Relaxed structures: PdTeSe

In PdTeSe, every Pd atom was replaced by Ni or Pt. Each began in the structure of PdTeSe, and the atoms and the lattice relaxed within its symmetry.

PdTeSe (P3m1), relaxed in r2SCAN+SOC (our DFT code):
{"group": "P3m1", "cell": {"a": 3.923, "c": 5.084}, "sites": [["Pd", "1b", "1/3", "2/3", 0.9994], ["Se", "1a", 0, 0, 0.751], ["Te", "1c", "2/3", "1/3", 0.2764]]}

PdTeSe (P3m1), relaxed in OFR2 (VASP):
{"group": "P3m1", "cell": {"a": 3.899, "c": 4.956}, "sites": [["Pd", "1b", "1/3", "2/3", 0.9992], ["Se", "1a", 0, 0, 0.745], ["Te", "1c", "2/3", "1/3", 0.2826]]}

PdTeSe (P3m1), relaxed in HSE06 (our DFT code):
{"group": "P3m1", "cell": {"a": 3.916, "c": 4.95}, "sites": [["Pd", "1b", "1/3", "2/3", 0.9989], ["Se", "1a", 0, 0, 0.7496], ["Te", "1c", "2/3", "1/3", 0.2783]]}

PdTeSe (P3m1), relaxed in HISS (our DFT code):
{"group": "P3m1", "cell": {"a": 3.903, "c": 4.991}, "sites": [["Pd", "1b", "1/3", "2/3", 0.999], ["Se", "1a", 0, 0, 0.7532], ["Te", "1c", "2/3", "1/3", 0.2746]]}

NiTeSe (P3m1), relaxed in LDA (Quantum ESPRESSO):
{"group": "P3m1", "cell": {"a": 3.671, "c": 4.867}, "sites": [["Ni", "1b", "1/3", "2/3", 0.9918], ["Se", "1a", 0, 0, 0.7609], ["Te", "1c", "2/3", "1/3", 0.2741]]}

NiTeSe (P3m1), relaxed in r2SCAN+SOC (our DFT code):
{"group": "P3m1", "cell": {"a": 3.713, "c": 5.23}, "sites": [["Ni", "1b", "1/3", "2/3", 0.9958], ["Se", "1a", 0, 0, 0.7742], ["Te", "1c", "2/3", "1/3", 0.2567]]}

NiTeSe (P3m1), relaxed in OFR2 (VASP):
{"group": "P3m1", "cell": {"a": 3.697, "c": 5.017}, "sites": [["Ni", "1b", "1/3", "2/3", 0.996], ["Se", "1a", 0, 0, 0.7646], ["Te", "1c", "2/3", "1/3", 0.2662]]}

NiTeSe (P3m1), relaxed in HSE06 (our DFT code):
{"group": "P3m1", "cell": {"a": 3.696, "c": 5.206}, "sites": [["Ni", "1b", "1/3", "2/3", 0.996], ["Se", "1a", 0, 0, 0.7757], ["Te", "1c", "2/3", "1/3", 0.2551]]}

NiTeSe (P3m1), relaxed in HISS (our DFT code):
{"group": "P3m1", "cell": {"a": 3.675, "c": 5.255}, "sites": [["Ni", "1b", "1/3", "2/3", 0.9963], ["Se", "1a", 0, 0, 0.7793], ["Te", "1c", "2/3", "1/3", 0.2512]]}

PtTeSe (P3m1), relaxed in r2SCAN+SOC (our DFT code):
{"group": "P3m1", "cell": {"a": 3.901, "c": 5.443}, "sites": [["Pt", "1b", "1/3", "2/3", 0.0012], ["Se", "1a", 0, 0, 0.7678], ["Te", "1c", "2/3", "1/3", 0.2578]]}

PtTeSe (P3m1), relaxed in OFR2 (VASP):
{"group": "P3m1", "cell": {"a": 3.905, "c": 5.075}, "sites": [["Pt", "1b", "1/3", "2/3", 0.0007], ["Se", "1a", 0, 0, 0.7529], ["Te", "1c", "2/3", "1/3", 0.2731]]}

PtTeSe (P3m1), relaxed in HSE06 (our DFT code):
{"group": "P3m1", "cell": {"a": 3.891, "c": 5.306}, "sites": [["Pt", "1b", "1/3", "2/3", 0.0006], ["Se", "1a", 0, 0, 0.7652], ["Te", "1c", "2/3", "1/3", 0.261]]}

PtTeSe (P3m1), relaxed in HISS (our DFT code) (doubtful: it relaxed to a cell whose proportions differ from the given one's by over 8%):
{"group": "P3m1", "cell": {"a": 3.831, "c": 6.017}, "sites": [["Pt", "1b", "1/3", "2/3", 0.0018], ["Se", "1a", 0, 0, 0.7907], ["Te", "1c", "2/3", "1/3", 0.2342]]}

NiTeSe (P3m1), held on the lattice of PdTeSe, relaxed in r2SCAN (our DFT code):
{"group": "P3m1", "cell": {"a": 3.924, "c": 5.065}, "sites": [["Ni", "1b", "1/3", "2/3", 0.9983], ["Se", "1a", 0, 0, 0.7781], ["Te", "1c", "2/3", "1/3", 0.2504]]}

NiTeSe (P3m1), held on the lattice of PdTeSe, relaxed in PBEsol (our DFT code):
{"group": "P3m1", "cell": {"a": 3.899, "c": 4.879}, "sites": [["Ni", "1b", "1/3", "2/3", 0.9965], ["Se", "1a", 0, 0, 0.7732], ["Te", "1c", "2/3", "1/3", 0.2571]]}

NiTeSe (P3m1), held on the lattice of PdTeSe, relaxed in LDA (Quantum ESPRESSO):
{"group": "P3m1", "cell": {"a": 3.877, "c": 4.839}, "sites": [["Ni", "1b", "1/3", "2/3", 0.9943], ["Se", "1a", 0, 0, 0.7722], ["Te", "1c", "2/3", "1/3", 0.2603]]}

NiTeSe (P3m1), held on the lattice of PdTeSe, relaxed in r2SCAN+SOC (our DFT code):
{"group": "P3m1", "cell": {"a": 3.923, "c": 5.083}, "sites": [["Ni", "1b", "1/3", "2/3", 0.998], ["Se", "1a", 0, 0, 0.7791], ["Te", "1c", "2/3", "1/3", 0.2497]]}

NiTeSe (P3m1), held on the lattice of PdTeSe, relaxed in OFR2 (VASP):
{"group": "P3m1", "cell": {"a": 3.899, "c": 4.955}, "sites": [["Ni", "1b", "1/3", "2/3", 0.9979], ["Se", "1a", 0, 0, 0.7735], ["Te", "1c", "2/3", "1/3", 0.2555]]}

NiTeSe (P3m1), held on the lattice of PdTeSe, relaxed in HSE06 (our DFT code):
{"group": "P3m1", "cell": {"a": 3.916, "c": 4.949}, "sites": [["Ni", "1b", "1/3", "2/3", 0.9977], ["Se", "1a", 0, 0, 0.7763], ["Te", "1c", "2/3", "1/3", 0.2528]]}

NiTeSe (P3m1), held on the lattice of PdTeSe, relaxed in HISS (our DFT code):
{"group": "P3m1", "cell": {"a": 3.903, "c": 4.994}, "sites": [["Ni", "1b", "1/3", "2/3", 0.998], ["Se", "1a", 0, 0, 0.7801], ["Te", "1c", "2/3", "1/3", 0.2486]]}
